Relaxed structures: Mg2WPd9

One point defect at a time was put into Mg2WPd9: Mg vacancy; W-on-Mg antisite; Pd-on-W antisite. The perfect cell has 48 atoms. Its lattice was held, and the atoms relaxed.

A neutral Mg vacancy in Mg2WPd9 (P4/mmm), 48-atom cell, relaxed in r2SCAN:
{"group": "I4mm", "cell": {"a": 7.812, "c": 23.743}, "sites": [["Mg", "2a", 0, 0, 0.332], ["Mg", "2a", 0, 0, 0.6684], ["Mg", "2a", 0, 0, 0.8314], ["Mg", "4b", 0, 0.5, 0.1682], ["Mg", "4b", 0, 0.5, 0.3303], ["Pd", "8c", 0.248, 0.248, 0.164], ["Pd", "8c", 0.2494, 0.2494, 0.3357], ["Pd", "8c", 0.2499, 0.2499, 0.0005], ["Pd", "8d", 0, 0.2468, 0.2486], ["Pd", "8d", 0, 0.2496, 0.0796], ["Pd", "8d", 0, 0.2501, 0.5796], ["Pd", "8d", 0, 0.2502, 0.4214], ["Pd", "8d", 0, 0.2502, 0.9212], ["Pd", "8d", 0, 0.251, 0.7495], ["W", "2a", 0, 0, 0.0002], ["W", "2a", 0, 0, 0.4999], ["W", "4b", 0, 0.5, 0.0014]]}

A neutral Mg vacancy in Mg2WPd9 (P4/mmm), 48-atom cell, relaxed in PBEsol:
{"group": "I4mm", "cell": {"a": 7.773, "c": 23.532}, "sites": [["Mg", "2a", 0, 0, 0.3321], ["Mg", "2a", 0, 0, 0.6682], ["Mg", "2a", 0, 0, 0.8315], ["Mg", "4b", 0, 0.5, 0.168], ["Mg", "4b", 0, 0.5, 0.3304], ["Pd", "8c", 0.2471, 0.2471, 0.1644], ["Pd", "8c", 0.2493, 0.2493, 0.3353], ["Pd", "8c", 0.25, 0.25, 0.5005], ["Pd", "8d", 0, 0.2463, 0.2484], ["Pd", "8d", 0, 0.249, 0.08], ["Pd", "8d", 0, 0.2502, 0.58], ["Pd", "8d", 0, 0.2502, 0.9209], ["Pd", "8d", 0, 0.2503, 0.4211], ["Pd", "8d", 0, 0.251, 0.7494], ["W", "2a", 0, 0, 0.0004], ["W", "2a", 0, 0, 0.5], ["W", "4b", 0, 0.5, 0.0014]]}

A neutral W-on-Mg antisite in Mg2WPd9 (P4/mmm), 48-atom cell, relaxed in r2SCAN:
{"group": "I4mm", "cell": {"a": 7.812, "c": 23.743}, "sites": [["Mg", "2a", 0, 0, 0.3319], ["Mg", "2a", 0, 0, 0.6698], ["Mg", "2a", 0, 0, 0.8304], ["Mg", "4b", 0, 0.5, 0.1687], ["Mg", "4b", 0, 0.5, 0.3319], ["Pd", "8c", 0.2425, 0.2425, 0.1642], ["Pd", "8c", 0.2495, 0.2495, 0.335], ["Pd", "8c", 0.2498, 0.2498, 0.0004], ["Pd", "8d", 0, 0.2464, 0.0792], ["Pd", "8d", 0, 0.2464, 0.2483], ["Pd", "8d", 0, 0.2498, 0.4213], ["Pd", "8d", 0, 0.2502, 0.921], ["Pd", "8d", 0, 0.2503, 0.5798], ["Pd", "8d", 0, 0.2512, 0.7494], ["W", "2a", 0, 0, 0.1744], ["W", "2a", 0, 0, 0.5001], ["W", "2a", 0, 0, 0.9983], ["W", "4b", 0, 0.5, 0.4997]]}

A neutral W-on-Mg antisite in Mg2WPd9 (P4/mmm), 48-atom cell, relaxed in PBEsol:
{"group": "I4mm", "cell": {"a": 7.773, "c": 23.532}, "sites": [["Mg", "2a", 0, 0, 0.3322], ["Mg", "2a", 0, 0, 0.6693], ["Mg", "2a", 0, 0, 0.8308], ["Mg", "4b", 0, 0.5, 0.1683], ["Mg", "4b", 0, 0.5, 0.332], ["Pd", "8c", 0.2431, 0.2431, 0.1645], ["Pd", "8c", 0.2496, 0.2496, 0.0004], ["Pd", "8c", 0.2496, 0.2496, 0.3348], ["Pd", "8d", 0, 0.2462, 0.0797], ["Pd", "8d", 0, 0.2463, 0.2484], ["Pd", "8d", 0, 0.2498, 0.4211], ["Pd", "8d", 0, 0.2503, 0.9207], ["Pd", "8d", 0, 0.2505, 0.5799], ["Pd", "8d", 0, 0.251, 0.7494], ["W", "2a", 0, 0, 0.1734], ["W", "2a", 0, 0, 0.5001], ["W", "2a", 0, 0, 0.9984], ["W", "4b", 0, 0.5, 0.4996]]}

A neutral Pd-on-W antisite in Mg2WPd9 (P4/mmm), 48-atom cell, relaxed in r2SCAN:
{"group": "I4/mmm", "cell": {"a": 7.812, "c": 23.743}, "sites": [["Mg", "4e", 0, 0, 0.1668], ["Mg", "4e", 0, 0, 0.3319], ["Mg", "8g", 0, 0.5, 0.1676], ["Pd", "2a", 0, 0, 0], ["Pd", "8h", 0.245, 0.245, 0.5], ["Pd", "16m", 0.2498, 0.2498, 0.1649], ["Pd", "16n", 0, 0.249, 0.4201], ["Pd", "16n", 0, 0.2493, 0.25], ["Pd", "16n", 0, 0.2556, 0.08], ["W", "2b", 0, 0, 0.5], ["W", "4c", 0, 0.5, 0]]}

A neutral Pd-on-W antisite in Mg2WPd9 (P4/mmm), 48-atom cell, relaxed in PBEsol:
{"group": "I4/mmm", "cell": {"a": 7.773, "c": 23.532}, "sites": [["Mg", "4e", 0, 0, 0.1668], ["Mg", "4e", 0, 0, 0.332], ["Mg", "8g", 0, 0.5, 0.1676], ["Pd", "2a", 0, 0, 0], ["Pd", "8h", 0.2456, 0.2456, 0.5], ["Pd", "16m", 0.2498, 0.2498, 0.1651], ["Pd", "16n", 0, 0.2492, 0.25], ["Pd", "16n", 0, 0.2494, 0.42], ["Pd", "16n", 0, 0.2545, 0.0802], ["W", "2b", 0, 0, 0.5], ["W", "4c", 0, 0.5, 0]]}
